Relaxed structures: Ga6Al2P5Sb3

One point defect at a time was put into Ga6Al2P5Sb3: Al vacancy (site 2 of 2); P-on-Al antisite (site 2 of 2); Ga-on-Al antisite (site 2 of 2). The perfect cell has 48 atoms. Its lattice was held, and the atoms relaxed.

A neutral Al vacancy (site 2 of 2) in Ga6Al2P5Sb3 (R3m), 48-atom cell, relaxed in r2SCAN:
47
Lattice="6.0634 -3.5007 0 -6.0634 -3.5007 0 2.0211 -1.1669 -26.5315" pbc="T T T"
Sb 0.001 -4.668 -23.935
Sb 4.042 -4.666 -23.938
Sb 2.02 -1.167 -23.938
Al -2.022 -5.833 -22.824
Al 2.023 -5.836 -22.824
Al -0.002 -2.334 -22.824
P -2.022 -5.833 -20.47
P 2.022 -5.835 -20.47
P -0.002 -2.334 -20.47
Ga -2.022 -3.5 -19.719
Ga 2.02 -3.5 -19.73
Ga 6.063 -3.5 -19.73
P -2.022 -3.5 -17.359
P 2.02 -3.5 -17.378
P 6.062 -3.5 -17.378
Ga 0.007 -4.671 -16.637
Ga 4.041 -4.658 -16.637
Ga 2.012 -1.171 -16.637
P 0.007 -4.672 -14.28
P 4.041 -4.658 -14.28
P 2.012 -1.171 -14.28
Ga -2.022 -5.823 -13.532
Ga 2.029 -5.839 -13.532
Ga -0.011 -2.339 -13.532
Sb 2.355 -6.027 -10.893
Sb -2.021 -5.45 -10.892
Sb -0.333 -2.526 -10.892
Al 2.021 -3.501 -9.951
Al 6.064 -3.5 -9.951
P -2.018 -3.503 -7.736
P 2.023 -3.502 -7.574
P 6.066 -3.502 -7.574
Ga 4.045 -4.752 -6.922
Ga -3.968 -4.628 -6.922
Ga -0.069 -4.628 -6.92
Sb 0.004 -4.67 -4.223
Sb 4.042 -4.662 -4.224
Sb 2.017 -1.17 -4.224
Ga -2.021 -5.83 -3.137
Ga 2.027 -5.838 -3.138
Ga -0.004 -2.336 -3.137
P -2.021 -5.833 -0.78
P 2.022 -5.835 -0.78
P -0.001 -2.334 -0.78
Ga -2.021 -3.501 -0.058
Ga 2.021 -3.501 -0.062
Ga 6.063 -3.501 -0.062

A neutral Al vacancy (site 2 of 2) in Ga6Al2P5Sb3 (R3m), 48-atom cell, relaxed in PBEsol:
47
Lattice="6.0442 -3.4896 0 -6.0442 -3.4896 0 2.0147 -1.1632 -26.4604" pbc="T T T"
Sb 0.001 -4.654 -23.88
Sb 4.029 -4.651 -23.882
Sb 2.013 -1.164 -23.882
Al -2.015 -5.814 -22.75
Al 2.017 -5.817 -22.75
Al -0.002 -2.327 -22.75
P -2.015 -5.814 -20.396
P 2.016 -5.817 -20.396
P -0.002 -2.327 -20.396
Ga 2.014 -3.49 -19.661
Ga 6.044 -3.489 -19.661
Ga -2.015 -3.49 -19.647
P -2.015 -3.489 -17.288
P 2.014 -3.489 -17.309
P 6.043 -3.489 -17.309
Ga 0.008 -4.657 -16.569
Ga 4.029 -4.643 -16.569
Ga 2.006 -1.168 -16.569
P 0.007 -4.657 -14.213
P 4.029 -4.643 -14.213
P 2.006 -1.167 -14.213
Ga -2.016 -5.804 -13.467
Ga 2.024 -5.821 -13.466
Ga -0.01 -2.331 -13.467
Sb 2.377 -6.025 -10.832
Sb -2.014 -5.399 -10.832
Sb -0.361 -2.535 -10.832
Al 2.015 -3.49 -9.95
Al 6.045 -3.49 -9.95
P -2.013 -3.49 -7.804
P 2.016 -3.49 -7.57
P 6.045 -3.49 -7.57
Ga 4.03 -4.737 -6.945
Ga -3.956 -4.611 -6.945
Ga -0.072 -4.612 -6.946
Sb 0.002 -4.654 -4.249
Sb 4.029 -4.653 -4.249
Sb 2.015 -1.163 -4.249
Ga -2.013 -5.814 -3.146
Ga 2.019 -5.819 -3.143
Ga -0.001 -2.329 -3.146
P 2.014 -5.816 -0.789
P -0.001 -2.326 -0.791
P 4.029 -2.326 -0.791
Ga -2.015 -3.49 -0.071
Ga 2.014 -3.489 -0.073
Ga 6.043 -3.49 -0.073

A neutral P-on-Al antisite (site 2 of 2) in Ga6Al2P5Sb3 (R3m), 48-atom cell, relaxed in r2SCAN:
48
Lattice="6.0634 -3.5007 0 -6.0634 -3.5007 0 2.0211 -1.1669 -26.5315" pbc="T T T"
Sb -4.042 -4.667 -23.93
Sb -0.001 -4.667 -23.912
Sb 4.042 -4.668 -23.93
Al 2.023 -5.836 -22.868
Al 0.001 -2.329 -22.868
Al 4.039 -2.337 -22.868
P 2.023 -5.835 -20.511
P 0.003 -2.333 -20.511
P 4.043 -2.337 -20.511
Ga -2.019 -3.502 -19.809
Ga 2.023 -3.502 -19.8
Ga 6.065 -3.501 -19.8
P -2.018 -3.502 -17.451
P 2.023 -3.502 -17.437
P 6.066 -3.502 -17.437
Ga -4.035 -4.666 -16.742
Ga -0.001 -4.667 -16.74
Ga 4.044 -4.675 -16.742
P -4.031 -4.665 -14.375
P -0.002 -4.666 -14.373
P 4.046 -4.678 -14.375
Ga 2.026 -5.837 -13.692
Ga 0.004 -2.336 -13.697
Ga 4.046 -2.337 -13.697
Sb 2.062 -5.858 -11.035
Sb -2.018 -5.795 -11.042
Sb -0.033 -2.357 -11.042
P -2.016 -3.504 -9.93
Al 2.024 -3.5 -9.86
Al 6.065 -3.504 -9.86
P 2.017 -3.497 -7.496
P 6.058 -3.499 -7.496
P -2.028 -3.497 -7.252
Ga -4.039 -4.66 -6.731
Ga -0.014 -4.659 -6.733
Ga 4.037 -4.674 -6.731
Sb 0.017 -4.677 -4.102
Sb 4.039 -4.642 -4.1
Sb 1.997 -1.177 -4.1
Ga -2.024 -5.816 -3.072
Ga 2.032 -5.841 -3.073
Ga -0.018 -2.34 -3.072
P -2.024 -5.824 -0.73
P 2.026 -5.837 -0.731
P -0.01 -2.337 -0.73
Ga -2.024 -3.499 -0.006
Ga 2.019 -3.499 -0.03
Ga 6.061 -3.499 -0.03

A neutral P-on-Al antisite (site 2 of 2) in Ga6Al2P5Sb3 (R3m), 48-atom cell, relaxed in PBEsol:
48
Lattice="6.0442 -3.4896 0 -6.0442 -3.4896 0 2.0147 -1.1632 -26.4604" pbc="T T T"
Sb -4.029 -4.652 -23.878
Sb -0.001 -4.652 -23.859
Sb 4.029 -4.654 -23.878
Al 2.017 -5.817 -22.792
Al 0.001 -2.321 -22.793
Al 4.026 -2.33 -22.793
P 2.017 -5.817 -20.439
P 0.004 -2.326 -20.44
P 4.031 -2.331 -20.44
Ga -2.011 -3.492 -19.742
Ga 2.017 -3.491 -19.733
Ga 6.047 -3.491 -19.733
P -2.011 -3.492 -17.389
P 2.018 -3.492 -17.376
P 6.048 -3.491 -17.376
Ga -4.021 -4.652 -16.691
Ga 0 -4.653 -16.687
Ga 4.033 -4.66 -16.691
P -4.018 -4.653 -14.325
P 0.003 -4.654 -14.321
P 4.035 -4.663 -14.325
Ga -2.009 -5.815 -13.654
Ga 0.002 -2.332 -13.654
Ga 2.028 -5.824 -13.648
Sb 2.082 -5.855 -10.99
Sb -2.009 -5.75 -11.002
Sb -0.054 -2.365 -11.002
Al 2.021 -3.489 -9.856
Al 6.047 -3.495 -9.856
P -2.006 -3.495 -9.785
P 2.007 -3.484 -7.49
P 6.036 -3.486 -7.49
P -2.027 -3.482 -7.269
Ga -0.003 -4.651 -6.747
Ga 4.021 -4.638 -6.743
Ga 1.998 -1.163 -6.743
Sb 0.009 -4.658 -4.121
Sb 4.025 -4.632 -4.117
Sb 1.994 -1.17 -4.117
Ga -2.019 -5.8 -3.071
Ga 2.019 -5.819 -3.074
Ga -0.016 -2.33 -3.071
P -2.019 -5.805 -0.736
P 2.016 -5.817 -0.738
P -0.011 -2.328 -0.736
Ga -2.019 -3.487 -0.02
Ga 2.011 -3.488 -0.043
Ga 6.041 -3.487 -0.043

A neutral Ga-on-Al antisite (site 2 of 2) in Ga6Al2P5Sb3 (R3m), 48-atom cell, relaxed in r2SCAN:
48
Lattice="6.0634 -3.5007 0 -6.0634 -3.5007 0 2.0211 -1.1669 -26.5315" pbc="T T T"
Sb 0 -4.668 -23.938
Sb 4.042 -4.668 -23.937
Sb 2.021 -1.167 -23.937
Al 2.021 -5.834 -22.864
Al 0 -2.334 -22.864
Al 4.042 -2.334 -22.864
P 2.021 -5.835 -20.5
P 0 -2.334 -20.5
P 4.043 -2.334 -20.5
Ga -2.021 -3.501 -19.772
Ga 2.021 -3.501 -19.773
Ga 6.064 -3.501 -19.773
P -2.021 -3.501 -17.405
P 2.021 -3.501 -17.406
P 6.063 -3.501 -17.406
Ga 0 -4.668 -16.683
Ga 4.042 -4.667 -16.682
Ga 2.021 -1.167 -16.682
P 0.001 -4.668 -14.314
P 4.042 -4.667 -14.314
P 2.021 -1.167 -14.314
Ga -2.021 -5.832 -13.596
Ga 2.023 -5.836 -13.596
Ga -0.002 -2.335 -13.596
Sb 2.02 -5.834 -10.953
Sb 0.001 -2.333 -10.953
Sb 4.042 -2.335 -10.953
Ga -2.021 -3.501 -9.915
Al 2.021 -3.501 -9.883
Al 6.063 -3.501 -9.883
P -2.021 -3.501 -7.553
P 2.021 -3.501 -7.521
P 6.064 -3.501 -7.521
Ga -4.035 -4.664 -6.809
Ga -0.007 -4.664 -6.809
Ga 4.042 -4.675 -6.809
Sb -4.041 -4.666 -4.161
Sb -0.002 -4.666 -4.161
Sb 4.042 -4.67 -4.161
Ga 2.02 -5.834 -3.118
Ga 0.001 -2.333 -3.118
Ga 4.042 -2.335 -3.118
P 2.021 -5.834 -0.769
P 0.001 -2.333 -0.769
P 4.042 -2.334 -0.769
Ga -2.021 -3.501 -0.047
Ga 2.021 -3.501 -0.046
Ga 6.063 -3.501 -0.046

A neutral Ga-on-Al antisite (site 2 of 2) in Ga6Al2P5Sb3 (R3m), 48-atom cell, relaxed in PBEsol:
48
Lattice="6.0442 -3.4896 0 -6.0442 -3.4896 0 2.0147 -1.1632 -26.4604" pbc="T T T"
Sb 0 -4.653 -23.877
Sb 4.03 -4.653 -23.875
Sb 2.015 -1.163 -23.875
Al 2.015 -5.816 -22.784
Al 0 -2.327 -22.784
Al 4.03 -2.326 -22.784
P 2.015 -5.816 -20.426
P 0 -2.327 -20.426
P 4.03 -2.327 -20.426
Ga -2.014 -3.49 -19.71
Ga 2.015 -3.49 -19.71
Ga 6.045 -3.49 -19.71
P -2.015 -3.49 -17.349
P 2.015 -3.49 -17.349
P 6.044 -3.49 -17.349
Ga 0 -4.653 -16.645
Ga 4.029 -4.653 -16.645
Ga 2.014 -1.163 -16.645
P 0 -4.653 -14.279
P 4.029 -4.652 -14.279
P 2.014 -1.163 -14.279
Ga -2.015 -5.814 -13.579
Ga 2.016 -5.817 -13.579
Ga -0.002 -2.327 -13.579
Sb 2.014 -5.815 -10.94
Sb 0.001 -2.326 -10.94
Sb 4.029 -2.327 -10.94
Ga -2.015 -3.49 -9.892
Al 2.015 -3.489 -9.856
Al 6.044 -3.49 -9.856
P -2.015 -3.49 -7.536
P 2.015 -3.49 -7.496
P 6.044 -3.49 -7.496
Ga 4.03 -4.662 -6.802
Ga -4.021 -4.648 -6.802
Ga -0.008 -4.648 -6.802
Sb -4.027 -4.652 -4.159
Sb -0.002 -4.652 -4.159
Sb 4.029 -4.655 -4.159
Ga 2.014 -5.815 -3.103
Ga 0.001 -2.326 -3.103
Ga 4.029 -2.328 -3.103
P 2.014 -5.816 -0.761
P 0.001 -2.326 -0.761
P 4.029 -2.327 -0.761
Ga -2.015 -3.49 -0.049
Ga 2.015 -3.49 -0.047
Ga 6.044 -3.49 -0.047
